Relaxed structures: In2Al2P3As

In In2Al2P3As, one As atom in 4 was replaced by Se or Sn. All runs used one cell of 32 atoms, in which the atoms and the lattice relaxed.

In2Al2P3As (started in Cm), relaxed in SG4 (VASP):
32
Lattice="5.4976 -2.0153 6.8819 6.7132 6.0467 0.005 -1.2152 8.062 6.877" pbc="T T T"
In 0.049 0 0.058
Al 3.064 2.016 1.721
P 5.381 6.046 2.138
In 6.142 4.031 3.402
In 6.142 8.062 3.402
P 1.929 2.016 3.87
P 8.642 4.032 3.875
P 1.929 6.047 3.87
Al 2.37 4.031 5.149
Al 2.37 8.062 5.149
Al 9.083 6.047 5.154
As 4.765 0 5.567
As 4.765 4.031 5.567
As 4.765 8.062 5.567
In 5.547 2.015 6.939
In 5.547 6.046 6.94
In 5.547 10.077 6.94
P 8.057 2.016 7.35
P 8.057 6.047 7.35
P 1.344 8.063 7.345
P 8.057 10.078 7.35
Al 8.562 4.032 8.603
Al 1.849 6.047 8.598
Al 8.562 8.063 8.603
P 4.165 2.015 9.014
P 4.165 6.046 9.015
P 4.165 10.077 9.015
In 4.927 4.031 10.279
In 4.927 8.062 10.279
P 7.426 8.063 10.752
Al 7.868 10.078 12.031
As 10.263 10.078 12.449

In2Al2P3As (Cm), relaxed in r2SCAN+D3(BJ)-ATM (our DFT code):
{"group": "Cm", "cell": {"a": 13.455, "b": 4.036, "c": 6.992, "beta": 99.97}, "sites": [["Al", "2a", 0.2451, 0, 0.7486], ["Al", "2a", 0.251, 0.5, 0.2501], ["As", "2a", 0.4282, 0, 0.809], ["In", "2a", 0.002, 0.5, 0.4945], ["In", "2a", 0.0041, 0, 0.0077], ["P", "2a", 0.1945, 0.5, 0.5628], ["P", "2a", 0.1965, 0, 0.0675], ["P", "2a", 0.4287, 0.5, 0.31]]}

In2Al2P3As (Cm), relaxed in HSE06 (our DFT code):
{"group": "Cm", "cell": {"a": 13.491, "b": 4.05, "c": 7.016, "beta": 99.98}, "sites": [["Al", "2a", 0.2451, 0, 0.7486], ["Al", "2a", 0.2511, 0.5, 0.2501], ["As", "2a", 0.4285, 0, 0.8091], ["In", "2a", 0.0018, 0.5, 0.4943], ["In", "2a", 0.004, 0, 0.0077], ["P", "2a", 0.1943, 0.5, 0.5627], ["P", "2a", 0.1963, 0, 0.0674], ["P", "2a", 0.4291, 0.5, 0.3101]]}

Se substituting for As in In2Al2P3As (Cm), 1 in 4, relaxed in r2SCAN (our DFT code):
32
Lattice="5.5701 -2.0209 6.9035 6.7832 6.0596 0.0187 -1.2173 8.083 6.887" pbc="T T T"
Al 3.103 2.016 1.743
P 5.421 6.078 2.143
In 6.227 4.062 3.419
In 6.222 8.075 3.441
P 1.962 2.019 3.892
P 8.748 4.046 3.906
P 1.957 6.055 3.883
Al 2.402 4.041 5.171
Al 9.141 6.062 5.176
Al 2.42 8.072 5.156
Se 4.805 0.001 5.579
As 4.805 4.041 5.566
As 4.812 8.083 5.591
In 5.648 2.107 7.009
In 5.618 6.058 6.957
In 5.614 10.107 6.963
In 5.65 14.057 7.003
P 8.164 2.006 7.376
P 8.154 6.058 7.379
P 1.381 8.092 7.355
P 8.144 10.105 7.383
Al 8.666 4.037 8.636
Al 1.882 6.063 8.617
Al 8.663 8.085 8.63
P 4.204 1.998 9.037
P 4.204 6.049 9.043
P 4.205 10.12 9.051
In 5.053 8.082 10.215
In 5.014 4.026 10.297
P 7.53 8.081 10.8
Al 7.978 10.107 12.066
As 10.376 10.1 12.466

Se substituting for As in In2Al2P3As (Cm), 1 in 4, relaxed in PBEsol (our DFT code):
32
Lattice="5.5426 -2.016 6.8829 6.7528 6.0433 0.0157 -1.2149 8.0614 6.8688" pbc="T T T"
Al 3.085 2.01 1.736
P 5.399 6.063 2.135
In 6.204 4.055 3.405
In 6.197 8.052 3.43
P 1.954 2.014 3.88
P 8.71 4.035 3.89
P 1.947 6.038 3.87
Al 2.399 8.05 5.139
Al 2.379 4.031 5.155
Al 9.093 6.046 5.16
As 4.782 4.033 5.546
Se 4.788 0.001 5.563
As 4.791 8.062 5.576
In 5.594 6.041 6.94
In 5.587 10.08 6.947
In 5.619 2.1 6.987
In 5.622 14.02 6.979
P 1.373 8.07 7.335
P 8.125 1.999 7.354
P 8.115 6.041 7.36
P 8.105 10.077 7.361
Al 8.619 4.024 8.608
Al 1.866 6.048 8.59
Al 8.617 8.063 8.605
P 4.185 1.989 9.013
P 4.185 6.031 9.018
P 4.187 10.096 9.028
In 5.025 8.06 10.187
In 4.991 4.012 10.263
P 7.492 8.058 10.768
Al 7.927 10.08 12.028
As 10.327 10.069 12.425

Se substituting for As in In2Al2P3As (Cm), 1 in 4, relaxed in SG4 (VASP):
32
Lattice="5.532 -2.0105 6.8671 6.7395 6.0302 0.017 -1.211 8.0437 6.853" pbc="T T T"
Al 3.079 2.007 1.732
P 5.385 6.053 2.129
In 6.198 4.051 3.396
In 6.189 8.033 3.425
P 1.954 2.011 3.872
P 8.698 4.028 3.881
P 1.946 6.025 3.862
Al 2.37 4.023 5.143
Al 9.074 6.034 5.149
Al 2.39 8.032 5.127
Se 4.778 0.001 5.549
As 4.77 4.024 5.531
As 4.779 8.044 5.566
In 5.587 6.026 6.928
In 5.58 10.059 6.937
In 5.611 2.096 6.973
In 5.616 13.986 6.967
P 8.111 1.996 7.338
P 8.104 6.029 7.345
P 1.375 8.055 7.319
P 8.092 10.056 7.347
Al 8.6 4.016 8.588
Al 1.863 6.036 8.568
Al 8.598 8.046 8.586
P 4.174 1.982 8.992
P 4.175 6.017 8.998
P 4.177 10.077 9.011
In 4.986 4.001 10.236
In 5.018 8.042 10.159
P 7.48 8.042 10.744
Al 7.908 10.059 12
As 10.304 10.047 12.394

Se substituting for As in In2Al2P3As (Cm), 1 in 4, relaxed in r2SCAN+D3(BJ)-ATM (our DFT code):
32
Lattice="5.5507 -2.0133 6.8779 6.7595 6.0375 0.0189 -1.2125 8.0534 6.8613" pbc="T T T"
Al 3.091 2.009 1.736
P 5.401 6.057 2.134
In 6.208 4.049 3.406
In 6.203 8.045 3.429
P 1.956 2.012 3.878
P 8.718 4.032 3.891
P 1.951 6.032 3.869
Al 2.411 8.043 5.137
Al 2.392 4.027 5.151
Al 9.109 6.04 5.158
As 4.787 4.026 5.544
Se 4.789 0.001 5.558
As 4.795 8.054 5.571
In 5.6 6.036 6.932
In 5.596 10.07 6.939
In 5.63 2.098 6.982
In 5.633 14.006 6.976
P 8.136 1.999 7.349
P 1.378 8.063 7.328
P 8.126 6.036 7.353
P 8.116 10.068 7.356
Al 8.634 4.022 8.604
Al 1.874 6.041 8.584
Al 8.631 8.055 8.599
P 4.188 1.99 9.003
P 4.188 6.026 9.01
P 4.19 10.084 9.019
In 5.037 8.052 10.177
In 4.999 4.01 10.258
P 7.505 8.051 10.761
Al 7.948 10.071 12.02
As 10.339 10.063 12.419

Se substituting for As in In2Al2P3As (Cm), 1 in 4, relaxed in HSE06 (our DFT code):
32
Lattice="5.544 -2.0167 6.8984 6.7677 6.0503 0.0066 -1.2328 8.0772 6.9022" pbc="T T T"
Al 3.09 2.013 1.734
P 5.408 6.069 2.14
In 6.203 4.056 3.419
In 6.195 8.063 3.444
P 1.95 2.019 3.885
P 8.721 4.042 3.883
P 1.942 6.049 3.877
Al 2.382 4.038 5.169
Al 9.106 6.053 5.161
Al 2.398 8.064 5.155
Se 4.791 0.003 5.579
As 4.787 4.039 5.569
As 4.792 8.076 5.596
In 5.616 2.105 7.017
In 5.589 6.054 6.967
In 5.584 10.097 6.975
In 5.615 14.043 7.017
P 8.13 2.006 7.359
P 8.122 6.053 7.365
P 1.359 8.086 7.356
P 8.111 10.094 7.371
Al 8.625 4.033 8.625
Al 1.855 6.059 8.621
Al 8.623 8.076 8.623
P 4.18 1.998 9.044
P 4.178 6.044 9.05
P 4.179 10.112 9.06
In 5.011 8.075 10.227
In 4.975 4.024 10.308
P 7.488 8.075 10.79
Al 7.927 10.098 12.062
As 10.329 10.092 12.468

Sn substituting for As in In2Al2P3As (Cm), 1 in 4, spin-polarized, relaxed in r2SCAN (our DFT code):
32
Lattice="5.6141 -2.0059 7.0084 6.8326 6.0211 0.0242 -1.2153 8.0257 6.9832" pbc="T T T"
In 0.128 0.026 0.209
Al 3.152 1.994 1.768
P 5.467 6.01 2.245
In 6.219 3.952 3.484
In 6.221 8.06 3.483
P 1.908 2.025 3.901
P 8.735 3.993 3.931
P 1.983 6.016 3.939
Al 2.433 3.993 5.239
Al 9.093 6.019 5.235
Al 2.458 8.03 5.233
Sn 4.807 0.004 5.593
As 4.853 3.905 5.673
As 4.864 8.025 5.673
In 5.62 5.971 7.049
In 5.666 10.078 7.023
In 5.767 1.988 7.203
P 8.29 2.018 7.504
P 8.145 6.017 7.49
P 1.44 8.009 7.476
P 8.202 10.043 7.467
Al 8.749 8.036 8.74
Al 8.758 4.03 8.774
Al 1.925 6.007 8.757
P 4.266 6.004 9.141
P 4.277 10.016 9.1
P 4.247 2.053 9.19
In 5.143 8.025 10.392
In 5.061 4.049 10.495
P 7.655 8.033 10.917
Al 8.068 10.05 12.237
As 10.487 10.142 12.682

Sn substituting for As in In2Al2P3As (Cm), 1 in 4, spin-polarized, relaxed in PBEsol (our DFT code):
32
Lattice="5.5952 -1.9985 6.9881 6.809 5.9983 0.0245 -1.2091 7.9935 6.9606" pbc="T T T"
In 0.132 0.041 0.21
Al 3.14 1.983 1.767
P 5.452 5.987 2.239
In 6.195 3.936 3.474
In 6.198 8.032 3.471
P 1.897 2.017 3.887
P 8.699 3.98 3.92
P 1.98 5.99 3.924
Al 2.42 3.976 5.224
Al 9.046 5.997 5.22
Al 2.445 7.997 5.216
Sn 4.782 0.004 5.566
As 4.838 3.875 5.661
As 4.85 7.994 5.658
In 5.598 5.941 7.029
In 5.647 10.048 6.999
In 5.761 1.963 7.183
P 8.17 10.007 7.445
P 8.27 2.007 7.483
P 8.112 5.993 7.469
P 1.439 7.976 7.453
Al 8.728 4.016 8.747
Al 1.917 5.983 8.735
Al 8.718 8.005 8.707
P 4.256 5.981 9.119
P 4.269 9.972 9.073
P 4.237 2.047 9.157
In 5.142 7.993 10.359
In 5.052 4.03 10.463
P 7.637 8.001 10.882
Al 8.038 10.012 12.199
As 10.457 10.116 12.643

Sn substituting for As in In2Al2P3As (Cm), 1 in 4, spin-polarized, relaxed in r2SCAN+D3(BJ)-ATM (our DFT code):
32
Lattice="5.5954 -1.9977 6.9839 6.8093 5.9966 0.0246 -1.2105 7.9929 6.9582" pbc="T T T"
In 0.129 0.03 0.212
Al 3.141 1.985 1.763
P 5.446 5.986 2.239
In 6.198 3.935 3.473
In 6.2 8.028 3.472
P 1.902 2.017 3.886
P 8.705 3.977 3.917
P 1.979 5.991 3.925
Al 2.425 3.976 5.221
Al 9.058 5.995 5.217
Al 2.449 7.997 5.214
Sn 4.788 0.004 5.571
As 4.835 3.884 5.654
As 4.847 7.992 5.654
In 5.601 5.944 7.024
In 5.649 10.04 6.997
In 5.752 1.975 7.181
P 1.437 7.976 7.449
P 8.175 10.003 7.44
P 8.265 2.01 7.477
P 8.117 5.993 7.464
Al 8.727 4.014 8.743
Al 1.918 5.982 8.727
Al 8.718 8.003 8.708
P 4.252 5.98 9.109
P 4.263 9.974 9.067
P 4.231 2.046 9.157
In 5.131 7.992 10.355
In 5.048 4.032 10.46
P 7.633 8 10.879
Al 8.041 10.01 12.194
As 10.451 10.106 12.638

Sn substituting for As in In2Al2P3As (Cm), 1 in 4, spin-polarized, relaxed in HSE06 (our DFT code):
32
Lattice="5.6089 -2.0042 7.0124 6.8276 6.0142 0.0227 -1.2132 8.0135 6.985" pbc="T T T"
In 0.129 0.032 0.221
Al 3.152 1.99 1.772
P 5.464 6.002 2.249
In 6.212 3.946 3.486
In 6.214 8.047 3.488
P 1.903 2.02 3.902
P 8.725 3.989 3.931
P 1.981 6.006 3.939
Al 2.429 3.984 5.242
Al 9.084 6.011 5.238
Al 2.454 8.019 5.232
Sn 4.804 0.001 5.583
As 4.851 3.886 5.677
As 4.861 8.015 5.677
In 5.614 5.958 7.049
In 5.66 10.072 7.02
In 5.767 1.981 7.219
P 8.284 2.012 7.507
P 8.136 6.007 7.492
P 1.439 7.998 7.478
P 8.193 10.03 7.468
Al 8.742 8.024 8.741
Al 8.75 4.025 8.778
Al 1.925 5.998 8.761
P 4.268 5.995 9.142
P 4.28 10.005 9.099
P 4.245 2.044 9.198
In 5.144 8.016 10.383
In 5.057 4.043 10.497
P 7.649 8.022 10.919
Al 8.061 10.038 12.24
As 10.483 10.14 12.685
